Relaxed structures: HfTi2GeO8

In HfTi2GeO8, every Ti atom was replaced by Si, Zr or Sn. Each began in the structure of HfTi2GeO8, and the atoms and the lattice relaxed within its symmetry.

HfZr2GeO8 (P2/m), relaxed in PBE (VASP):
{"group": "P2/m", "cell": {"a": 4.784, "b": 3.188, "c": 9.581, "beta": 91.03}, "sites": [["Ge", "1f", 0, 0.5, 0.5], ["Hf", "1b", 0, 0.5, 0], ["O", "2m", 0.1834, 0, 0.4093], ["O", "2m", 0.1958, 0, 0.9019], ["O", "2n", 0.2832, 0.5, 0.6389], ["O", "2n", 0.3092, 0.5, 0.1594], ["Zr", "2m", 0.4966, 0, 0.7392]]}

HfSn2GeO8 (P2/m), relaxed in PBE (VASP):
{"group": "P2/m", "cell": {"a": 4.745, "b": 3.168, "c": 9.507, "beta": 90.49}, "sites": [["Ge", "1f", 0, 0.5, 0.5], ["Hf", "1b", 0, 0.5, 0], ["O", "2m", 0.181, 0, 0.4103], ["O", "2m", 0.1954, 0, 0.8999], ["O", "2n", 0.2878, 0.5, 0.6394], ["O", "2n", 0.309, 0.5, 0.1597], ["Sn", "2m", 0.4948, 0, 0.7385]]}

HfSn2GeO8 (P2/m), held on the lattice of HfTi2GeO8, relaxed in PBE (VASP):
{"group": "P2/m", "cell": {"a": 4.644, "b": 3.035, "c": 9.323, "beta": 90.27}, "sites": [["Ge", "1f", 0, 0.5, 0.5], ["Hf", "1b", 0, 0.5, 0], ["O", "2m", 0.1749, 0, 0.4072], ["O", "2m", 0.2009, 0, 0.8974], ["O", "2n", 0.2935, 0.5, 0.6346], ["O", "2n", 0.3042, 0.5, 0.1591], ["Sn", "2m", 0.4971, 0, 0.7373]]}
